Relaxed structures: WMoC

A uniaxial stress strained WMoC along [100]. Positive strain is tensile. Indices refer to the conventional cell of the ordered crystal (Pnc2). The atoms and the rest of the lattice relaxed, so that the only stress is the imposed one.

WMoC (Pnc2), +1% uniaxial strain along [100], relaxed in r2SCAN (VASP):
{"group": "Pnc2", "cell": {"a": 5.269, "b": 4.709, "c": 6.056}, "sites": [["C", "2a", 0, 0, 0.3794], ["C", "2b", 0.5, 0, 0.6223], ["Mo", "4c", 0.1706, 0.7422, 0.622], ["W", "4c", 0.3299, 0.2467, 0.8771]]}

WMoC (Pnc2), +1% uniaxial strain along [100], relaxed in PBEsol (VASP):
{"group": "Pnc2", "cell": {"a": 5.235, "b": 4.699, "c": 6.012}, "sites": [["C", "2a", 0, 0, 0.3786], ["C", "2b", 0.5, 0, 0.6227], ["Mo", "4c", 0.1703, 0.7431, 0.6223], ["W", "4c", 0.3297, 0.2466, 0.877]]}

WMoC (Pnc2), +2% uniaxial strain along [100], relaxed in r2SCAN (VASP):
{"group": "Pnc2", "cell": {"a": 5.321, "b": 4.69, "c": 6.048}, "sites": [["C", "2a", 0, 0, 0.3796], ["C", "2b", 0.5, 0, 0.6224], ["Mo", "4c", 0.1711, 0.7419, 0.6217], ["W", "4c", 0.3296, 0.2467, 0.8773]]}

WMoC (Pnc2), +2% uniaxial strain along [100], relaxed in PBEsol (VASP):
{"group": "Pnc2", "cell": {"a": 5.287, "b": 4.679, "c": 6.005}, "sites": [["C", "2a", 0, 0, 0.3787], ["C", "2b", 0.5, 0, 0.6228], ["Mo", "4c", 0.1709, 0.743, 0.6221], ["W", "4c", 0.3292, 0.2467, 0.8771]]}

WMoC (Pnc2), +3% uniaxial strain along [100], relaxed in r2SCAN (VASP):
{"group": "Pnc2", "cell": {"a": 5.373, "b": 4.671, "c": 6.04}, "sites": [["C", "2a", 0, 0, 0.3797], ["C", "2b", 0.5, 0, 0.6225], ["Mo", "4c", 0.1716, 0.7416, 0.6214], ["W", "4c", 0.3294, 0.2466, 0.8775]]}

WMoC (Pnc2), +3% uniaxial strain along [100], relaxed in PBEsol (VASP):
{"group": "Pnc2", "cell": {"a": 5.338, "b": 4.659, "c": 5.999}, "sites": [["C", "2a", 0, 0, 0.3788], ["C", "2b", 0.5, 0, 0.6228], ["Mo", "4c", 0.1714, 0.7429, 0.6219], ["W", "4c", 0.3289, 0.2467, 0.8773]]}

WMoC (Pnc2), +3% uniaxial strain along [100], other dimensions held, relaxed in r2SCAN (VASP):
{"group": "Pnc2", "cell": {"a": 5.373, "b": 4.73, "c": 6.064}, "sites": [["C", "2a", 0, 0, 0.3795], ["C", "2b", 0.5, 0, 0.6227], ["Mo", "4c", 0.1714, 0.7425, 0.6218], ["W", "4c", 0.3296, 0.2478, 0.8771]]}

WMoC (Pnc2), +3% uniaxial strain along [100], other dimensions held, relaxed in PBEsol (VASP):
{"group": "Pnc2", "cell": {"a": 5.338, "b": 4.721, "c": 6.019}, "sites": [["C", "2a", 0, 0, 0.3786], ["C", "2b", 0.5, 0, 0.6231], ["Mo", "4c", 0.1712, 0.7437, 0.6222], ["W", "4c", 0.3291, 0.2478, 0.8769]]}
